Computed properties of Ni4HfZrSi4 (P4/mmm)

Ni4HfZrSi4 was derived from Co4HfZrSi4 (P4/mmm; itself made from Co2HfSi2 by substitution) by replacing Co by Ni.

VASP relaxed the cell in r2SCAN, with PBE PAW potentials (Si, Ni, Zr_sv, Hf_pv), a 450 eV cutoff, Gaussian smearing of 0.1 eV. A copy was also relaxed with the machine-learned potential PET-OMat-S.

Computing times, on virtual CPUs of a shared Intel Xeon server
Method | k-points | One run
r2SCAN (VASP) | 9×9×4 | not given
r2SCAN (GPAW) | 9×9×4 | 7.4 min on 8 CPUs
LAK (VASP) | 9×9×4 | not given
PET-OMat-S | n/a | under 1 s on 1 CPU
One run is the wall time to compute the 10-atom cell from scratch, at fixed geometry with those k-points, plus any analysis of its bands, orbitals and charges, which differs between methods.

The properties listed below are for a state with no moment on Ni. The density of states is a broadened average over interpolated bands, and can be 20% or more from the value at the Fermi level itself.

The crystal is tetragonal (P4/mmm). Its primitive cell in extended XYZ format, in Å:
10
Lattice="2.6436 0 2.6436 2.6436 0 -2.6436 0 9.6108 0" pbc="T T T"
Si 0 3.646 0
Si 0 5.965 0
Si 2.644 8.461 0
Si 2.644 1.149 0
Ni 1.322 2.383 -1.322
Ni 1.322 2.383 1.322
Ni 1.322 7.228 1.322
Ni 1.322 7.228 -1.322
Zr 2.644 4.805 0
Hf 0 0 0

Method | Formation energy (eV/atom) | Volume per atom (Å³) | Bulk modulus (GPa) | Density of states at E_F (states/eV per atom)
r2SCAN | −0.815 | 13.43 | n/a | 0.51
PET-OMat-S | −0.787 | 13.65 | 169 | n/a

It has no band gap in r2SCAN, and the states at the Fermi level are mainly Ni d.

At 0 K, PET-OMat-S finds no imaginary vibration in a supercell of 40 atoms.